Computed properties of CaYCuSe3 (Cmcm)

CaYCuSe3 was built from BaYCuSe3 (Cmcm) by replacing Ba by Ca.

How was it computed?
The geometry is from HSE06 (420 eV cutoff) under symmetry constraints. Single-point runs followed with Hartree-Fock+SOC. Values from r2SCAN and the machine-learned potential PET-OMat-S follow a separate relaxation.

Computing times, on virtual CPUs of a shared AMD EPYC server
Method | k-points | One run
HSE06 | 7×7×3 | 64 s on 8 CPUs
r2SCAN | 7×7×3 | 1.9 min on 1 CPU
r2SCAN+SOC | 7×7×3 | 80 s on 4 CPUs
Hartree-Fock+SOC | 4×4×2 | 18 min on 8 CPUs
PET-OMat-S | n/a | under 1 s on 1 CPU
One run is the wall time to compute the 12-atom cell from scratch, at fixed geometry with those k-points, plus any analysis of its bands, orbitals and charges, which differs between methods.

Hartree-Fock is exact exchange with no correlation, and so no screening. Hartree-Fock typically makes a semiconductor's gap 5.9 eV too wide.

Where are the atoms?
Orthorhombic, Cmcm (No. 63), with a = 4.004 Å, b = 13.195 Å, c = 10.620 Å
Cu 4c (0, 0.4765, 1/4)
Se 4c (0, 0.0887, 1/4), 8f (0, 0.3584, 0.0721)
Y 4a (0, 0, 0)
Ca 4c (0, 0.2425, 3/4)

Ca has 6 Se at 2.99 to 3.06 Å.

What does the calculation predict?
Property | Method and value
Band gap (eV) | HSE06 gives 1.87, r2SCAN gives 1.31, Hartree-Fock+SOC gives 7.69
Formation energy (eV/atom) | HSE06 gives −1.724, r2SCAN gives −1.743, PET-OMat-S gives −1.509
Volume per atom (Å³) | HSE06 gives 23.38, r2SCAN gives 23.29, PET-OMat-S gives 23.43
Harmonic-mean electron mass (m_e) | r2SCAN gives 0.763
Harmonic-mean hole mass (m_e) | r2SCAN gives 0.65
Highest TO phonon at Γ (cm⁻¹) | r2SCAN gives 219, PET-OMat-S gives 208

In HSE06 the gap is indirect.

What is known of its stability?
At 0 K, PBEsol in a DFT program finds almost no stiffness against one strain.